Relaxed structures: Ni4Bi3Sb

A uniaxial stress strained Ni4Bi3Sb along [1-100]. Positive strain is tensile. The atoms and the rest of the lattice relaxed, so that the only stress is the imposed one.

Ni4Bi3Sb (P-6m2), -3% uniaxial strain along [1-100], relaxed in PBEsol (VASP):
{"group": "Amm2", "cell": {"a": 10.48, "b": 4.085, "c": 6.806}, "sites": [["Bi", "2a", 0, 0, 0.004], ["Bi", "4c", 0.2537, 0, 0.3293], ["Ni", "4c", 0.1277, 0, 0.6669], ["Ni", "4c", 0.3818, 0, 0.6667], ["Sb", "2b", 0.5, 0, 0.0035]]}

Ni4Bi3Sb (P-6m2), -1.5% uniaxial strain along [1-100], relaxed in PBEsol (VASP):
{"group": "Amm2", "cell": {"a": 10.405, "b": 4.069, "c": 6.912}, "sites": [["Bi", "2a", 0, 0, 0.0019], ["Bi", "4c", 0.2536, 0, 0.3314], ["Ni", "4c", 0.1275, 0, 0.6668], ["Ni", "4c", 0.3814, 0, 0.6667], ["Sb", "2b", 0.5, 0, 0.0017]]}

Ni4Bi3Sb (P-6m2), +1.5% uniaxial strain along [1-100], relaxed in PBEsol (VASP):
{"group": "Amm2", "cell": {"a": 10.284, "b": 4.032, "c": 7.122}, "sites": [["Bi", "2a", 0, 0, 0.0018], ["Bi", "4c", 0.2535, 0, 0.6648], ["Ni", "4c", 0.1271, 0, 0.3334], ["Ni", "4c", 0.3808, 0, 0.3335], ["Sb", "2b", 0.5, 0, 0.0016]]}

Ni4Bi3Sb (P-6m2), +3% uniaxial strain along [1-100], relaxed in PBEsol (VASP):
{"group": "Amm2", "cell": {"a": 10.235, "b": 4.011, "c": 7.227}, "sites": [["Bi", "2a", 0, 0, 0.0034], ["Bi", "4c", 0.2534, 0, 0.6631], ["Ni", "4c", 0.127, 0, 0.3334], ["Ni", "4c", 0.3805, 0, 0.3336], ["Sb", "2b", 0.5, 0, 0.003]]}

Ni4Bi3Sb (P-6m2), +3% uniaxial strain along [1-100], other dimensions held, relaxed in PBEsol (VASP):
{"group": "Amm2", "cell": {"a": 10.34, "b": 4.051, "c": 7.227}, "sites": [["Bi", "2a", 0, 0, 0.0025], ["Bi", "4c", 0.2534, 0, 0.6641], ["Ni", "4c", 0.1271, 0, 0.3334], ["Ni", "4c", 0.3809, 0, 0.3336], ["Sb", "2b", 0.5, 0, 0.0021]]}
